Relaxed structures from a DFT study of B on O's site in LiNbO3 (R3c)

They can include metastable forms and reference structures, such as a clean host or a free molecule. Learned potentials proposed many of the starting structures, and made any amorphous part.

A periodic cell (BLi16Nb16O47, charge -2, net moment 1 μB), relaxed in DD-RSH-CAM:
80
Lattice="-5.1376 -8.8986 0 -10.2753 0 0 -5.1376 -2.9662 -9.2559" pbc="T T T"
Li -15.408 -3.085 -9.228
Nb -12.95 -10.618 -8.73
Nb -17.898 -10.395 -8.556
Nb -15.314 -6.032 -8.565
Nb -10.26 -5.943 -8.549
O -6.742 -2.877 -7.751
O -9.282 -10.66 -7.704
O -9.168 -7.21 -7.716
O -6.713 -6.171 -7.657
O -14.776 -4.439 -7.669
O -11.814 -2.805 -7.655
O -14.469 -10.632 -7.647
O -17.341 -8.886 -7.638
O -14.31 -7.258 -7.644
O -11.806 -6.406 -7.586
O -9.682 -4.45 -7.638
O -12.018 -9.245 -7.271
Li -9.792 -8.923 -7.279
Li -15.302 -8.873 -6.915
Li -7.627 -4.488 -6.938
Li -12.959 -4.517 -6.845
Nb -5.174 -2.932 -6.315
Nb -7.647 -7.346 -6.243
Nb -10.29 -2.953 -6.189
B -11.43 -9.678 -6.083
Nb -12.608 -7.588 -6.074
O -8.677 -8.612 -5.388
O -8.293 -5.837 -5.365
O -16.049 -10.331 -5.342
O -13.939 -8.667 -5.288
O -16.335 -7.597 -5.308
O -13.416 -5.927 -5.274
O -11.263 -4.25 -5.318
O -6.182 -4.195 -5.338
O -13.758 -3.225 -5.296
O -8.682 -3.162 -5.297
O -11.201 -7.22 -4.916
Li -15.371 -5.918 -4.712
Li -2.691 -1.518 -4.641
Li -10.172 -5.769 -4.496
Li -7.89 -1.451 -4.442
Nb -10.45 -8.971 -4.328
Nb -12.929 -4.508 -3.984
Nb -15.439 -8.875 -3.887
Nb -7.667 -4.423 -3.906
O -4.141 -1.287 -3.157
O -11.984 -9.176 -2.957
O -6.804 -9.074 -3.042
O -14.805 -7.39 -2.972
O -6.712 -5.75 -3.025
O -9.301 -4.653 -3.026
O -4.238 -4.694 -3.018
O -12.234 -2.911 -3.047
O -7.077 -2.927 -2.998
O -9.323 -1.3 -3.018
O -9.657 -7.287 -2.912
O -11.862 -5.626 -2.896
Li -7.787 -7.467 -2.562
Li -5.127 -2.878 -2.44
Li -12.783 -7.412 -2.326
Li -10.299 -3.018 -2.203
Nb -2.609 -1.601 -1.784
Nb -10.207 -6.031 -1.673
Nb -5.149 -5.939 -1.573
Nb -7.675 -1.388 -1.634
O -3.657 -2.786 -0.777
O -11.33 -1.705 -0.773
O -8.427 -8.887 -0.735
O -13.48 -8.84 -0.696
O -11.306 -7.242 -0.696
O -6.161 -7.224 -0.671
O -13.823 -6.138 -0.667
O -5.799 -4.451 -0.683
O -10.823 -4.39 -0.691
O -8.734 -2.745 -0.718
O -8.624 -6.124 -0.591
O -6.124 -1.738 -0.632
Li -7.752 -4.366 -0.076
Li -12.734 -4.407 -0.038
Li -5.212 -0.074 -0.045

A periodic cell (BLi16Nb16O47, charge +1), relaxed in r2SCAN:
80
Lattice="-5.1376 -8.8986 0 -10.2753 0 0 -5.1376 -2.9662 -9.2559" pbc="T T T"
Li -5.126 -2.937 -9.099
Nb -17.987 -10.371 -8.547
Nb -12.844 -10.382 -8.533
Nb -15.405 -5.922 -8.539
Nb -10.277 -5.892 -8.525
O -14.528 -10.565 -7.684
O -17.266 -8.807 -7.661
O -12.163 -8.836 -7.669
O -14.424 -7.339 -7.69
O -9.27 -7.279 -7.686
O -11.945 -6.106 -7.653
O -6.8 -6.104 -7.66
O -9.564 -4.38 -7.666
O -11.84 -2.83 -7.697
O -9.356 -10.507 -7.619
O -14.703 -4.446 -7.644
O -6.7 -2.794 -7.611
Li -10.276 -8.839 -7.066
Li -7.636 -4.423 -6.974
Li -15.419 -8.938 -6.948
Li -12.839 -4.409 -6.93
Nb -7.701 -7.481 -6.285
Nb -12.941 -7.412 -6.293
Nb -10.273 -2.959 -6.241
Nb -5.091 -2.927 -6.162
O -16.108 -10.312 -5.369
O -13.883 -8.771 -5.356
O -11.175 -7.646 -5.421
O -6.215 -4.393 -5.402
O -11.25 -4.334 -5.372
O -13.613 -3.157 -5.413
O -8.723 -8.794 -5.35
O -16.336 -7.589 -5.323
O -13.525 -5.893 -5.349
O -8.446 -5.91 -5.349
O -8.619 -3.125 -5.341
Li -17.983 -10.391 -4.664
Li -13.028 -10.374 -4.619
Li -5.13 -5.92 -4.617
Li -10.314 -5.844 -4.621
Nb -7.698 -4.593 -4.073
B -5.596 -2.273 -4.063
Nb -10.353 -8.701 -3.996
Nb -15.454 -8.902 -3.921
Nb -12.846 -4.424 -3.942
O -6.692 -2.794 -3.304
O -4.557 -1.61 -3.279
O -6.902 -9.121 -3.078
O -11.991 -9 -3.077
O -11.797 -5.788 -3.092
O -9.262 -1.371 -3.07
O -14.758 -7.394 -3.024
O -9.521 -7.336 -3.021
O -6.709 -5.811 -3.018
O -4.226 -4.665 -3.038
O -9.329 -4.575 -3.021
O -12.207 -2.875 -3.033
Li -12.835 -7.333 -2.295
Li -10.21 -2.992 -2.332
Li -7.71 -7.424 -2.246
Li -5.051 -3.109 -2.038
Nb -5.145 -5.956 -1.592
Nb -10.254 -5.874 -1.608
Nb -2.501 -1.481 -1.577
Nb -7.705 -1.425 -1.62
O -8.41 -8.844 -0.77
O -10.967 -4.343 -0.756
O -8.676 -2.819 -0.774
O -3.572 -2.823 -0.751
O -13.532 -8.845 -0.706
O -6.128 -7.322 -0.715
O -11.273 -7.24 -0.746
O -13.74 -6.121 -0.724
O -8.587 -6.106 -0.718
O -5.806 -4.402 -0.713
O -6.039 -1.668 -0.73
O -11.168 -1.601 -0.678
Li -10.282 -8.85 -0.015
Li -7.692 -4.445 -0.043
Li -2.566 -4.43 -0.014

A periodic cell (BLi16Nb16O47, charge +4, net moment 1 μB), relaxed in DD-RSH-CAM:
80
Lattice="-5.1376 -8.8986 0 -10.2753 0 0 -5.1376 -2.9662 -9.2559" pbc="T T T"
Nb -17.928 -10.341 -8.598
Nb -12.847 -10.341 -8.631
Nb -15.429 -6.128 -8.594
Nb -10.301 -5.92 -8.53
O -17.408 -8.824 -7.672
O -9.228 -7.168 -7.665
O -14.561 -10.673 -7.636
O -9.395 -10.493 -7.609
O -12.191 -8.936 -7.633
O -14.405 -7.329 -7.63
O -11.885 -6.253 -7.634
O -6.714 -6.118 -7.643
O -14.63 -4.576 -7.595
O -9.743 -4.407 -7.629
O -6.681 -2.937 -7.605
O -11.937 -2.729 -7.623
Li -10.256 -8.735 -7.178
Li -7.866 -4.517 -7.113
Li -12.67 -4.562 -6.969
Li -15.473 -8.929 -6.934
Nb -5.053 -3.091 -6.816
Nb -10.226 -2.823 -6.307
Nb -12.925 -7.495 -6.234
Nb -7.716 -7.406 -6.223
O -16.371 -7.636 -5.352
O -8.21 -5.787 -5.4
O -11.326 -4.251 -5.37
O -16.062 -10.3 -5.325
O -13.895 -8.747 -5.299
O -8.749 -8.658 -5.324
O -11.217 -7.887 -5.346
O -13.38 -5.975 -5.314
O -8.684 -3.17 -5.303
O -13.817 -3.079 -5.292
O -5.822 -3.379 -5.03
Li -10.184 -5.829 -4.918
Li -17.993 -10.32 -4.827
Li -15.308 -6.049 -4.568
Li -7.992 -1.49 -4.42
B -4.591 -3.093 -4.281
Nb -12.621 -4.41 -3.984
Nb -15.505 -8.875 -3.925
Nb -10.355 -8.812 -3.923
Nb -7.779 -4.367 -3.898
O -4.592 -1.762 -3.599
O -4.251 -4.211 -3.363
O -6.612 -5.605 -3.152
O -14.864 -7.301 -3.077
O -6.865 -9.154 -3.031
O -11.942 -9.141 -3.049
O -11.86 -5.761 -3
O -9.35 -4.735 -3.032
O -12.146 -2.926 -2.975
O -9.647 -7.488 -2.912
O -7.289 -2.867 -2.927
O -9.363 -1.191 -2.942
Li -7.698 -7.469 -2.367
Li -12.955 -7.395 -2.382
Li -10.206 -2.943 -2.368
Li -5.283 -2.904 -2.075
Nb -10.285 -5.959 -1.605
Nb -5.198 -5.902 -1.64
Nb -7.74 -1.454 -1.53
Nb -2.454 -1.535 -1.537
O -8.319 -8.899 -0.763
Li -15.405 -8.838 -0.753
O -6.163 -7.19 -0.815
O -13.834 -6.101 -0.79
O -5.769 -4.362 -0.754
O -3.612 -2.744 -0.753
O -13.514 -8.796 -0.707
O -11.315 -7.225 -0.683
O -8.715 -6.127 -0.694
O -10.917 -4.412 -0.706
O -8.747 -2.76 -0.671
O -6.109 -1.675 -0.685
O -11.181 -1.681 -0.635
Li -2.69 -4.46 -0.052
Li -7.654 -4.42 -0.042
Li -5.092 -0.037 -0.034
